Crystal record: Ru3AlNi2 (P3m1)

Ru3AlNi2 was built from Ru3PtNi2 (P3m1; itself made from Ru by substitution) by replacing Pt by Al.

Structure relaxed by PBEsol in our DFT code. Relaxed separately: the hybrid HSE06 (our DFT code), the machine-learned potential PET-OMat-S and BEEF-vdW (VASP).

Computing times, on virtual CPUs of a shared AMD EPYC server
Method | k-points | One run
PBEsol (our DFT code) | 15×15×3 | 29 s on 1 CPU
BEEF-vdW (VASP) | 15×15×3 | not given
r2SCAN (our DFT code) | 15×15×3 | 29 s on 1 CPU
HSE06 (our DFT code) | 12×12×3 | 1.9 min on 4 CPUs
RPA@PBEsol (VASP) | n/a | not given
PET-OMat-S | n/a | under 1 s on 1 CPU
PBEsol+DMFT (w2dynamics) | 22×22×4 | not given
One run is the wall time to compute the 6-atom cell from scratch, at fixed geometry with those k-points, plus any analysis of its bands, orbitals and charges, which differs between methods. The RPA's time for a cell covers about twenty starts of its program, on the primitive cell and several k-meshes, which count as one run. DMFT's k-points and times are for primitive cells, which can have fewer atoms, and one run covers its bands and all the iterations of its loop.

The properties listed below are for a state with no moment on Ni. HSE06 tends to make a metal's bands too wide and its moments too large, so a GGA is often nearer to measurement. BEEF-vdW is a GGA with nonlocal correlation for dispersion forces, fitted with surface chemistry in mind. The density of states is a broadened average over interpolated bands, and can be 20% or more from the value at the Fermi level itself.

data_Ru3AlNi2
_symmetry_space_group_name_H-M 'P3m1'
_symmetry_Int_Tables_number 156
_cell_length_a 2.683
_cell_length_b 2.683
_cell_length_c 12.07
_cell_angle_alpha 90
_cell_angle_beta 90
_cell_angle_gamma 120
loop_
_atom_site_label
_atom_site_fract_x
_atom_site_fract_y
_atom_site_fract_z
Ni1 0.3333 0.6667 0.2571
Ni2 0 0 0.4165
Ru1 0 0 0.0912
Ru2 0 0 0.7446
Ru3 0.3333 0.6667 0.9198
Al1 0.3333 0.6667 0.5707

Property | PBEsol | HSE06 | PET-OMat-S | BEEF-vdW
Formation energy (eV/atom) | −0.087 | −0.055 | −0.078 | −0.101
Volume per atom (Å³) | 12.55 | 12.51 | 12.95 | 13.12
Bulk modulus (GPa) | 252 | 250 | 225 | n/a
Density of states at E_F (states/eV per atom) | 0.83 | 0.47 | n/a | 0.88
Shear modulus (GPa) | 126 | 123 | 113 | n/a
Debye temperature from elasticity (K) | 510 | 504 | 485 | n/a
Highest phonon at Γ (cm⁻¹) | 375 | 380 | 369 | n/a

It has no band gap in PBEsol, and the states at the Fermi level are mainly Ni d and Ru d. It has none in HSE06 either. Dynamical mean-field theory (PBEsol+DMFT in w2dynamics; U = 8.5 eV and J = 0.93 eV on Ni d; U = 4.7 eV and J = 0.62 eV on Ru d) describes the paramagnet at 600 K. Such results depend on U and J. The paramagnet is a Fermi liquid. It has a mass enhancement of 1.4 and no large unscreened d moment.

At 0 K, PBEsol finds no imaginary vibration at the zone centre. The RPA's numerical error is about 5 meV per atom in a crystal with a clear gap and 15 in one without (40 in a magnetic metal), or at times three times that, so it doesn't resolve smaller differences. Its formation energies count from magnetic elements whose own energies can be 0.1 to 0.2 eV per atom off. In RPA@PBEsol (VASP), at the PBEsol geometry and so with some strain energy, this crystal's formation energy from the elements is −0.087 eV/atom.